Relaxed structures from a DFT study of Er on Mg's site in MgO (Fm-3m)

They can include metastable forms, forms that only their symmetry keeps from distorting, and reference structures, such as a clean host or a free molecule. Many lattices were held, and may come from another functional.

A supercell with the defect (1 Er, 31 Mg and 32 O atoms, charge +1), relaxed in r2SCAN:
64
Lattice="0 8.3859 0 -8.3859 0 0 0 0 8.3859" pbc="T T T"
O -6.219 0 0
Mg -4.193 0 0
O -2.167 0 0
Er 0 0 0
Mg -6.24 2.145 0
O -4.193 2.104 0
Mg -2.146 2.145 0
O 0 2.167 0
O -6.281 4.193 0
Mg -4.193 4.193 0
O -2.105 4.193 0
Mg 0 4.192 0
Mg -6.24 6.24 0
Mg -2.146 6.24 0
O 0 6.218 0
O -4.193 6.281 0
Mg -6.24 0 2.146
O -4.193 0 2.105
Mg -2.146 0 2.146
O -6.296 2.09 2.09
Mg -4.193 2.104 2.104
O -2.09 2.09 2.09
Mg 0 2.145 2.146
Mg -6.282 4.193 2.104
O -4.193 4.193 2.097
Mg -2.104 4.193 2.104
O 0 4.193 2.105
Mg 0 6.24 2.146
O -6.296 6.296 2.09
Mg -4.193 6.282 2.104
O -2.09 6.296 2.09
O 0 0 2.167
O -6.281 0 4.193
Mg -4.193 0 4.193
O -2.105 0 4.193
Mg 0 0 4.193
Mg -6.281 2.104 4.193
O -4.193 2.097 4.193
Mg -2.104 2.104 4.193
O 0 2.104 4.193
O -6.289 4.193 4.193
Mg -4.193 4.193 4.193
O -2.097 4.193 4.193
Mg 0 4.193 4.193
Mg -6.281 6.282 4.193
O -4.193 6.289 4.193
Mg -2.104 6.282 4.193
O 0 6.281 4.193
Mg -6.24 0 6.24
Mg -2.146 0 6.24
O 0 0 6.219
Mg 0 2.145 6.24
Mg 0 6.24 6.24
O -4.193 0 6.281
O -6.296 2.09 6.296
Mg -4.193 2.104 6.282
O -2.09 2.09 6.296
Mg -6.281 4.193 6.282
O -4.193 4.193 6.289
Mg -2.104 4.193 6.282
O 0 4.192 6.281
O -6.296 6.296 6.296
Mg -4.193 6.282 6.282
O -2.09 6.296 6.296

A supercell with the defect (1 Er, 107 Mg and 108 O atoms, charge +1), relaxed in r2SCAN:
216
Lattice="0 12.5789 0 -12.5789 0 0 0 0 12.5789" pbc="T T T"
O -10.406 0 0
Mg -8.351 0 0
O -6.289 0 0
Mg -4.228 0 0
O -2.173 0 0
Er 0 0 0
O -8.375 2.103 0
Mg -6.289 2.106 0
O -4.204 2.103 0
Mg -10.426 2.153 0
Mg -2.153 2.153 0
O 0 2.173 0
O -10.475 4.204 0
Mg -8.372 4.207 0
O -6.289 4.197 0
Mg -4.207 4.207 0
O -2.103 4.204 0
Mg 0 4.228 0
Mg -10.473 6.289 0
O -8.382 6.289 0
Mg -6.289 6.289 0
O -4.197 6.289 0
Mg -2.106 6.289 0
O 0 6.289 0
O -10.475 8.375 0
Mg -8.372 8.372 0
O -6.289 8.382 0
Mg -4.207 8.372 0
O -2.103 8.375 0
Mg 0 8.35 0
Mg -10.426 10.426 0
Mg -2.153 10.426 0
O 0 10.406 0
O -8.375 10.475 0
Mg -6.289 10.473 0
O -4.204 10.475 0
O -8.375 0 2.103
Mg -6.289 0 2.106
O -4.204 0 2.103
O -10.488 2.091 2.091
Mg -8.373 2.104 2.104
O -6.289 2.098 2.098
Mg -4.206 2.104 2.104
O -2.091 2.091 2.091
Mg -10.475 4.206 2.104
O -8.386 4.193 2.097
Mg -6.289 4.197 2.101
O -4.193 4.193 2.097
Mg -2.104 4.206 2.104
O 0 4.204 2.104
O -10.481 6.289 2.098
Mg -8.381 6.29 2.101
O -6.289 6.289 2.098
Mg -4.197 6.289 2.101
O -2.098 6.289 2.098
Mg 0 6.289 2.106
Mg -10.475 8.373 2.104
O -8.386 8.386 2.097
Mg -6.289 8.382 2.101
O -4.193 8.386 2.097
Mg -2.104 8.373 2.104
O 0 8.375 2.103
O -10.488 10.488 2.091
Mg -8.373 10.475 2.104
O -6.289 10.481 2.098
Mg -4.206 10.475 2.104
O -2.091 10.488 2.091
Mg -10.426 0 2.153
Mg -2.153 0 2.153
O 0 0 2.173
Mg 0 2.153 2.153
Mg 0 10.426 2.153
O -10.475 0 4.204
Mg -8.372 0 4.207
O -6.289 0 4.197
Mg -4.207 0 4.207
O -2.103 0 4.204
Mg 0 0 4.229
Mg -10.475 2.104 4.206
O -8.386 2.097 4.193
Mg -6.289 2.101 4.197
O -4.193 2.097 4.193
Mg -2.104 2.104 4.206
O 0 2.103 4.204
O -10.482 4.193 4.193
Mg -8.382 4.197 4.197
O -6.289 4.193 4.194
Mg -4.196 4.196 4.197
O -2.097 4.193 4.193
Mg 0 4.207 4.207
Mg -10.478 6.29 4.197
O -8.385 6.29 4.193
Mg -6.289 6.29 4.196
O -4.193 6.289 4.193
Mg -2.101 6.289 4.197
O 0 6.289 4.197
O -10.482 8.386 4.193
Mg -8.382 8.383 4.196
O -6.289 8.385 4.193
Mg -4.196 8.382 4.196
O -2.097 8.386 4.193
Mg 0 8.372 4.207
Mg -10.475 10.475 4.206
O -8.386 10.482 4.193
Mg -6.289 10.478 4.197
O -4.193 10.482 4.193
Mg -2.104 10.475 4.206
O 0 10.475 4.204
Mg -10.473 0 6.289
O -8.382 0 6.289
Mg -6.289 0 6.289
O -4.197 0 6.289
Mg -2.106 0 6.289
O 0 0 6.289
O -10.481 2.098 6.29
Mg -8.381 2.101 6.29
O -6.289 2.098 6.29
Mg -4.197 2.101 6.29
O -2.098 2.098 6.29
Mg 0 2.106 6.29
Mg -10.478 4.197 6.29
O -8.385 4.193 6.29
Mg -6.289 4.196 6.29
O -4.193 4.193 6.29
Mg -2.101 4.197 6.29
O 0 4.197 6.29
O -10.481 6.289 6.289
Mg -8.383 6.289 6.289
O -6.289 6.289 6.289
Mg -4.196 6.289 6.289
O -2.098 6.289 6.289
Mg 0 6.289 6.289
Mg -10.478 8.382 6.289
O -8.385 8.385 6.289
Mg -6.289 8.383 6.289
O -4.193 8.385 6.289
Mg -2.101 8.381 6.289
O 0 8.382 6.289
O -10.481 10.481 6.289
Mg -8.382 10.478 6.289
O -6.289 10.481 6.289
Mg -4.197 10.478 6.289
O -2.098 10.481 6.289
Mg 0 10.473 6.289
O -10.475 0 8.375
Mg -8.372 0 8.372
O -6.289 0 8.382
Mg -4.207 0 8.372
O -2.103 0 8.375
Mg 0 0 8.35
Mg -10.475 2.104 8.373
O -8.386 2.097 8.386
Mg -6.289 2.101 8.382
O -4.193 2.097 8.386
Mg -2.104 2.104 8.373
O 0 2.103 8.375
O -10.482 4.193 8.386
Mg -8.382 4.196 8.383
O -6.289 4.193 8.386
Mg -4.196 4.196 8.383
O -2.097 4.193 8.386
Mg 0 4.207 8.372
Mg -10.478 6.289 8.382
O -8.385 6.289 8.385
Mg -6.289 6.289 8.383
O -4.193 6.289 8.385
Mg -2.101 6.289 8.381
O 0 6.289 8.382
O -10.482 8.386 8.386
Mg -8.382 8.382 8.382
O -6.289 8.385 8.385
Mg -4.196 8.382 8.382
O -2.097 8.386 8.386
Mg 0 8.372 8.372
Mg -10.475 10.475 8.373
O -8.386 10.482 8.386
Mg -6.289 10.478 8.381
O -4.193 10.482 8.386
Mg -2.104 10.475 8.373
O 0 10.475 8.375
Mg -10.426 0 10.426
Mg -2.153 0 10.426
O 0 0 10.406
Mg 0 2.153 10.426
Mg 0 10.426 10.426
O -8.375 0 10.476
Mg -6.289 0 10.473
O -4.204 0 10.475
O -10.488 2.091 10.488
Mg -8.373 2.104 10.475
O -6.289 2.098 10.481
Mg -4.206 2.104 10.475
O -2.091 2.091 10.488
Mg -10.475 4.206 10.475
O -8.386 4.193 10.482
Mg -6.289 4.197 10.478
O -4.193 4.193 10.482
Mg -2.104 4.206 10.475
O 0 4.204 10.476
O -10.481 6.289 10.481
Mg -8.381 6.289 10.478
O -6.289 6.289 10.481
Mg -4.197 6.289 10.478
O -2.098 6.289 10.481
Mg 0 6.289 10.473
Mg -10.475 8.373 10.475
O -8.386 8.386 10.482
Mg -6.289 8.381 10.478
O -4.193 8.386 10.482
Mg -2.104 8.372 10.475
O 0 8.375 10.475
O -10.488 10.488 10.488
Mg -8.373 10.475 10.475
O -6.289 10.481 10.481
Mg -4.206 10.475 10.475
O -2.091 10.488 10.488

A supercell with the defect (1 Er, 31 Mg and 32 O atoms, charge +1), relaxed in HSE06 with r2SCAN's correction to the forces for the k-mesh:
64
Lattice="0 8.3936 0 -8.3936 0 0 0 0 8.3936" pbc="T T T"
O -6.228 0 0
Mg -4.197 0 0
O -2.165 0 0
Er 0 0 0
Mg -6.245 2.148 0
O -4.197 2.106 0
Mg -2.149 2.148 0
O 0 2.165 0
O -6.287 4.196 0
Mg -4.197 4.196 0
O -2.106 4.196 0
Mg 0 4.196 0
Mg -6.245 6.244 0
Mg -2.149 6.244 0
O 0 6.228 0
O -4.197 6.287 0
Mg -6.245 0 2.149
O -4.197 0 2.106
Mg -2.149 0 2.149
O -6.301 2.092 2.092
Mg -4.197 2.106 2.106
O -2.092 2.092 2.092
Mg 0 2.148 2.149
Mg -6.287 4.196 2.106
O -4.197 4.197 2.099
Mg -2.106 4.196 2.106
O 0 4.196 2.106
Mg 0 6.244 2.149
O -6.301 6.301 2.092
Mg -4.197 6.287 2.106
O -2.092 6.301 2.092
O 0 0 2.165
O -6.287 0 4.197
Mg -4.197 0 4.197
O -2.106 0 4.197
Mg 0 0 4.197
Mg -6.287 2.106 4.197
O -4.197 2.098 4.197
Mg -2.106 2.106 4.197
O 0 2.106 4.197
O -6.295 4.196 4.197
Mg -4.197 4.197 4.197
O -2.098 4.197 4.197
Mg 0 4.196 4.197
Mg -6.287 6.287 4.197
O -4.197 6.295 4.197
Mg -2.106 6.287 4.197
O 0 6.287 4.197
Mg -6.245 0 6.245
Mg -2.149 0 6.245
O 0 0 6.228
Mg 0 2.148 6.245
Mg 0 6.244 6.245
O -4.197 0 6.287
O -6.301 2.092 6.301
Mg -4.197 2.106 6.287
O -2.092 2.092 6.301
Mg -6.287 4.196 6.287
O -4.197 4.197 6.295
Mg -2.106 4.196 6.287
O 0 4.196 6.287
O -6.301 6.301 6.301
Mg -4.197 6.287 6.287
O -2.092 6.301 6.301

A supercell with the defect (1 Er, 31 Mg and 32 O atoms, charge +1), relaxed in PBEsol with r2SCAN's correction to the forces for the k-mesh:
64
Lattice="0 8.4158 0 -8.4158 0 0 0 0 8.4158" pbc="T T T"
O -6.246 0 0
Mg -4.208 0 0
O -2.169 0 0
Er 0 0 0
O -4.208 2.11 0
Mg -6.263 2.152 0
Mg -2.152 2.152 0
O 0 2.169 0
O -6.305 4.208 0
Mg -4.208 4.208 0
O -2.111 4.208 0
Mg 0 4.208 0
O 0 6.246 0
Mg -6.263 6.263 0
O -4.208 6.305 0
Mg -2.152 6.263 0
O -4.208 0 2.111
O -6.318 2.097 2.098
Mg -4.208 2.111 2.111
O -2.097 2.097 2.098
Mg -6.304 4.208 2.111
O -4.208 4.208 2.104
Mg -2.111 4.208 2.111
O 0 4.208 2.111
O -6.318 6.318 2.098
Mg -4.208 6.304 2.111
O -2.097 6.318 2.098
Mg -6.263 0 2.153
Mg -2.152 0 2.153
O 0 0 2.17
Mg 0 2.152 2.153
Mg 0 6.263 2.153
O -6.305 0 4.208
Mg -4.208 0 4.208
O -2.111 0 4.208
Mg 0 0 4.208
Mg -6.304 2.111 4.208
O -4.208 2.104 4.208
Mg -2.111 2.111 4.208
O 0 2.11 4.208
O -6.312 4.208 4.208
Mg -4.208 4.208 4.208
O -2.104 4.208 4.208
Mg 0 4.208 4.208
Mg -6.304 6.304 4.208
O -4.208 6.312 4.208
Mg -2.111 6.304 4.208
O 0 6.305 4.208
O 0 0 6.246
Mg -6.263 0 6.263
O -4.208 0 6.305
Mg -2.152 0 6.263
O -6.318 2.097 6.318
Mg -4.208 2.111 6.304
O -2.097 2.097 6.318
Mg 0 2.152 6.263
Mg -6.304 4.208 6.304
O -4.208 4.208 6.312
Mg -2.111 4.208 6.304
O 0 4.208 6.305
O -6.318 6.318 6.318
Mg -4.208 6.304 6.304
O -2.097 6.318 6.318
Mg 0 6.263 6.263
